Computed properties of Zr2RuGa3 (P63/mmc)

The starting structure is a calculated one from the Alexandria database (agm002276478).

Method
We optimised the atoms and lattice with plane-wave r2SCAN in our DFT code, keeping the symmetry. We then ran the hybrid HSE06 (our DFT code) on the result. For comparison we relaxed it with PBEsol (our DFT code) and the machine-learned potential PET-OMat-S.

Computing times, on virtual CPUs of a shared AMD EPYC server
Method | k-points | One run
r2SCAN (our DFT code) | 7×7×4 | 72 s on 1 CPU
r2SCAN (VASP) | 7×7×4 | not given
PBEsol (our DFT code) | 7×7×4 | 33 s on 1 CPU
r2SCAN+SOC (our DFT code) | 7×7×4 | 1.7 min on 2 CPUs
HSE06 (our DFT code) | 7×7×4 | 87 s on 8 CPUs
PET-OMat-S | n/a | under 1 s on 1 CPU
One run is the wall time to compute the 12-atom cell from scratch, at fixed geometry with those k-points, plus any analysis of its bands, orbitals and charges, which differs between methods.

HSE06 tends to make a metal's bands too wide and its moments too large, so a GGA is often nearer to measurement. The density of states is a broadened average over interpolated bands, and can be 20% or more from the value at the Fermi level itself.

Structure
The crystal is hexagonal, P63/mmc (No. 194), with a = 5.243 Å, c = 8.408 Å. Its sites are Ga 6h (0.3363, 0.1681, 1/4); Zr 4f (1/3, 2/3, 0.055); Ru 2a (0, 0, 0).

Properties
Formation energy (eV/atom): r2SCAN gives −0.654, PBEsol gives −0.625, PET-OMat-S gives −0.589
Volume per atom (Å³): r2SCAN gives 16.68, PBEsol gives 16.35, PET-OMat-S gives 16.96
Bulk modulus (GPa): PBEsol gives 154, PET-OMat-S gives 134
Density of states within 0.4 eV of E_F (states/eV per atom): r2SCAN gives 0.66, HSE06 gives 0.52, PBEsol gives 0.73
Shear modulus (GPa): PBEsol gives 82, PET-OMat-S gives 75
Debye temperature from elasticity (K): PBEsol gives 411, PET-OMat-S gives 393
Highest phonon at Γ (cm⁻¹): PBEsol gives 309, PET-OMat-S gives 298

It has no band gap in r2SCAN, and the states at the Fermi level are mainly Zr d. It has none in HSE06 either.

Stability
At 0 K, PBEsol finds no imaginary vibration at the zone centre.